Crystal record: ScNbNi4Al2 (P-6m2)

This crystal was built from ScZrNi4Al2 (P-6m2) by replacing Zr by Nb.

Structure relaxed by r2SCAN in our DFT code. Relaxed separately: the hybrid HSE06 (our DFT code) and PBEsol (our DFT code).

Computing times, on virtual CPUs of a shared AMD EPYC server
Method | k-points | One run
r2SCAN (our DFT code) | 11×11×5 | 62 s on 1 CPU
PBEsol (our DFT code) | 11×11×5 | 43 s on 1 CPU
TM (VASP) | 11×11×5 | not given
r2SCAN (our DFT code, second run) | 11×11×5 | 38 s on 1 CPU
HSE06 (our DFT code) | 9×9×4 | 71 s on 6 CPUs
RPA@r2SCAN (VASP) | n/a | not given
One run is the wall time to compute the 8-atom cell from scratch, at fixed geometry with those k-points, plus any analysis of its bands, orbitals and charges, which differs between methods. The RPA's time for a cell covers about twenty starts of its program, on the primitive cell and several k-meshes, which count as one run.

The properties listed below are for a state with no moment on Ni. HSE06 tends to make a metal's bands too wide and its moments too large, so a GGA is often nearer to measurement. The density of states is a broadened average over interpolated bands, and can be 20% or more from the value at the Fermi level itself.

Property | r2SCAN | HSE06 | PBEsol
Formation energy (eV/atom) | −0.535 | −0.543 | −0.538
Volume per atom (Å³) | 13.89 | 13.84 | 13.70
Bulk modulus (GPa) | 155 | 154 | 157
Density of states at E_F (states/eV per atom) | 0.72 | 0.60 | 0.77
Shear modulus (GPa) | 65 | 54 | 64
Debye temperature from elasticity (K) | 444 | 403 | 437

It has no band gap in r2SCAN. It has none in HSE06 either.

At 0 K, PBEsol finds no imaginary vibration at the zone centre. The RPA's numerical error is about 5 meV per atom in a crystal with a clear gap and 15 in one without, or at times three times that, so it doesn't resolve smaller differences. Its formation energies count from magnetic elements whose own energies can be 0.1 to 0.2 eV per atom off. In RPA@r2SCAN (VASP), at the r2SCAN geometry, this crystal's formation energy from the elements is −0.486 eV/atom.

The crystal is hexagonal (P-6m2). Its primitive cell in JSON:
{"lattice_angstrom": [[4.0384, 0.0, 0.0], [-2.0192, 3.4974, 0.0], [0.0, 0.0, 7.8651]], "species": ["Al", "Al", "Sc", "Ni", "Ni", "Ni", "Ni", "Nb"], "fractional": [[0.6667, 0.3333, 0.2557], [0.6667, 0.3333, 0.7443], [0.0, 0.0, 0.0], [0.0, 0.0, 0.3432], [0.0, 0.0, 0.6568], [0.3333, 0.6667, 0.1756], [0.3333, 0.6667, 0.8244], [0.3333, 0.6667, 0.5]]}